Crystal record: Hf4NiSb (P4/mcc)

Hf4NiSb was built from Hf4NiP (P4/mcc) by replacing P by Sb.

r2SCAN: meta-GGA DFT (our DFT code), gave the structure
HSE06: hybrid DFT (our DFT code), relaxed for itself
PBEsol: plane-wave DFT (our DFT code), relaxed for itself
SevenNet-0: machine-learned potential, relaxed for itself

Computing times, on virtual CPUs of a shared AMD EPYC server
Method | k-points | One run
r2SCAN (our DFT code) | 5×5×6 | 89 s on 1 CPU
r2SCAN (VASP) | 5×5×6 | not given
PBEsol (our DFT code) | 5×5×6 | 55 s on 1 CPU
r2SCAN (our DFT code, second run) | 5×5×6 | 57 s on 1 CPU
HSE06 (our DFT code) | 5×5×6 | 2.5 min on 12 CPUs
SevenNet-0 | n/a | under 1 s on 1 CPU
PBEsol+DMFT (w2dynamics) | 6×6×6 | not given
One run is the wall time to compute the 12-atom cell from scratch, at fixed geometry with those k-points, plus any analysis of its bands, orbitals and charges, which differs between methods. DMFT's k-points and times are for primitive cells, which can have fewer atoms, and one run covers its bands and all the iterations of its loop.

The properties listed below are for a state with no moment on Ni. HSE06 tends to make a metal's bands too wide and its moments too large, so a GGA is often nearer to measurement. The density of states is a broadened average over interpolated bands, and can be 20% or more from the value at the Fermi level itself.

data_Hf4NiSb
_symmetry_space_group_name_H-M 'P4/mcc'
_symmetry_Int_Tables_number 124
_cell_length_a 6.602
_cell_length_b 6.602
_cell_length_c 5.53
_cell_angle_alpha 90
_cell_angle_beta 90
_cell_angle_gamma 90
loop_
_atom_site_label
_atom_site_fract_x
_atom_site_fract_y
_atom_site_fract_z
Sb1 0.5 0.5 0.25
Ni1 0 0 0.25
Hf1 0.1394 0.3225 0

Formation energy (eV/atom): r2SCAN gives −0.364, HSE06 gives −0.360, PBEsol gives −0.365, SevenNet-0 gives −0.398
Volume per atom (Å³): r2SCAN gives 20.08, HSE06 gives 20.19, PBEsol gives 19.62, SevenNet-0 gives 20.24
Bulk modulus (GPa): PBEsol gives 129, SevenNet-0 gives 129
Density of states within 0.4 eV of E_F (states/eV per atom): r2SCAN gives 0.87, HSE06 gives 0.67, PBEsol gives 0.95
Highest phonon at Γ (cm⁻¹): PBEsol gives 274, SevenNet-0 gives 274

It has no band gap in r2SCAN, and the states at the Fermi level are mainly Hf d. It has none in HSE06 either. Dynamical mean-field theory (PBEsol+DMFT in w2dynamics; U = 8.5 eV and J = 0.93 eV on Ni d; a static U of 2 eV on Sb p) describes the paramagnet at 600 K. Such results depend on U and J, and some true Mott insulators stay metals. The paramagnet is a Fermi liquid. It has a mass enhancement of 1.0 and no large unscreened d moment.

At 0 K, PBEsol finds no imaginary vibration at the zone centre.